Crystal record: RbKS6 (C2/m)

This crystal was derived from RbKO6 (C2/m) by replacing O by S.

How was it computed?
r2SCAN: meta-GGA DFT (our DFT code), gave the structure
PBEsol: plane-wave DFT (our DFT code), relaxed for itself

Computing times, on virtual CPUs of a shared Intel Xeon server
Method | k-points | One run
r2SCAN (our DFT code) | 7×7×5 | 5.4 min on 1 CPU
PBEsol (our DFT code) | 7×7×5 | 2.2 min on 1 CPU
One run is the wall time to compute the 8-atom cell from scratch, at fixed geometry with those k-points, plus any analysis of its bands, orbitals and charges, which differs between methods.

A machine-learned potential finds that this structure, once disturbed, distorts and gains at least 77 meV per atom. The formation energy's elemental references include the S8 molecule. The density of states is a broadened average over interpolated bands, and can be 20% or more from the value at the Fermi level itself.

Where are the atoms?
data_RbKS6
_symmetry_space_group_name_H-M 'C2/m'
_symmetry_Int_Tables_number 12
_cell_length_a 8.978
_cell_length_b 6.216
_cell_length_c 8.21
_cell_angle_alpha 90
_cell_angle_beta 95.09
_cell_angle_gamma 90
loop_
_atom_site_label
_atom_site_fract_x
_atom_site_fract_y
_atom_site_fract_z
S1 0.1435 0 0.3873
S2 0.1582 0 0.6235
S3 0.4143 0 0.0708
K1 0 0.5 0.5
Rb1 0 0 0

What does the calculation predict?
Property | r2SCAN | PBEsol
Formation energy (eV/atom) | −0.486 | −0.398
Volume per atom (Å³) | 28.52 | 27.09
Density of states at E_F (states/eV per atom) | 1.02 | 0.94
Highest phonon at Γ (cm⁻¹) | 675 | 662

It has no band gap in r2SCAN, and the states at the Fermi level are mainly S p. Local-orbital LDA in the program CP2K disagrees on the volume per atom, giving 24.77 Å³. The hybrid HSE06 in our DFT code has no result, as it relaxes the crystal to another structure. The hybrid HSE06 in the program VASP has no result, as it failed a test of convergence.

What is known of its stability?
At 0 K, r2SCAN finds it unstable, with imaginary vibration at the zone centre (down to 65i cm⁻¹).